Crystal record: Ba2Al2O5 (C2/m)

Ba2Al2O5 was built from Ba2In2O5 (C2/m) by replacing In by Al.

How was it computed?
The geometry is from r2SCAN (our DFT code, 500 eV cutoff) under symmetry constraints. Single-point runs followed with the hybrid HSE06 (VASP).

Computing times, on virtual CPUs of a shared AMD EPYC server
Method | k-points | One run
r2SCAN (our DFT code) | 7×7×5 | 67 s on 1 CPU
r2SCAN+D3(BJ)-ATM (our DFT code) | 7×7×5 | 44 s on 1 CPU
Hartree-Fock (VASP) | 4×4×3 | not given
HSE06 (VASP) | 4×4×3 | not given
HSE06+BSE (VASP) | 6×6×4 | not given
One run is the wall time to compute the 9-atom cell from scratch, at fixed geometry with those k-points, plus any analysis of its bands, orbitals and charges, which differs between methods. The time of a method with +BSE in its name includes its semilocal bands and screening, but not the run whose gap it borrows.

The cell's proportions changed by 22% as it relaxed. For the thermal conductivity, force constants were fitted to randomly displaced supercells, with k-meshes of their own, for the phonons' Boltzmann equation with three-phonon, four-phonon and isotope scattering. The crystal is perfect, ordered and at its 0 K volume, and conduction and scattering by electrons are left out. With r2SCAN or PBEsol, half of about 90 measured crystals came within a fifth and nine in ten within a factor of 2, not counting the softest and most anharmonic, for which no value is given. Heat that tunnels between modes is added, by Wigner's formula. A learned potential lacks long-range dipole forces, and is typically 10 to 25% from DFT.

What does the calculation predict?
Property | Method and value
Band gap (eV) | r2SCAN gives 4.18, HSE06 gives 5.23
Formation energy (eV/atom) | r2SCAN gives −3.104
Volume per atom (Å³) | r2SCAN gives 14.12
Mean lattice thermal conductivity at 300 K (W/(m K)) | r2SCAN gives 3.76

In r2SCAN the gap is indirect; the valence edge is mainly O p; the conduction edge is mainly Ba d. Hartree-Fock typically makes a semiconductor's gap 5.9 eV too wide. Hartree-Fock in the program VASP disagrees on the band gap, giving 13.20 eV. Excitons were added by the Bethe-Salpeter equation (HSE06+BSE, in VASP), on r2SCAN bands moved rigidly to the gap of HSE06. In tests, such excitons' binding energies lay 10 to 90% above those of published calculations. The ions are held still. In a polar crystal their screening weakens the real binding, at times severalfold if it is well under 1 eV. The equation's k-mesh and limited bands can put its refractive index 5% off, or 10% near the absorption edge. HSE06's gap is often 1 to 3 eV too narrow in a wide-gap crystal, and about 1 eV in a thin film, which puts the excitons too low by as much, and an index up to 15% too high. In HSE06+BSE, the lowest direct exciton's binding energy is 0.84 eV, the lowest bright exciton's energy is 5.02 eV and the mean refractive index at 589 nm is 1.95. The binding energy counts from the smallest direct gap, and that exciton is dark or weak.

What is known of its stability?
At 0 K, r2SCAN finds no imaginary vibration at the zone centre.

Where are the atoms?
data_Ba2Al2O5
_symmetry_space_group_name_H-M 'C2/m'
_symmetry_Int_Tables_number 12
_cell_length_a 10.391
_cell_length_b 3.838
_cell_length_c 6.505
_cell_angle_alpha 90
_cell_angle_beta 101.65
_cell_angle_gamma 90
loop_
_atom_site_label
_atom_site_fract_x
_atom_site_fract_y
_atom_site_fract_z
O1 0 0 0
O2 0.1369 0 0.6284
O3 0.3242 0 0.0501
Al1 0.846 0 0.0957
Ba1 0.5953 0 0.3265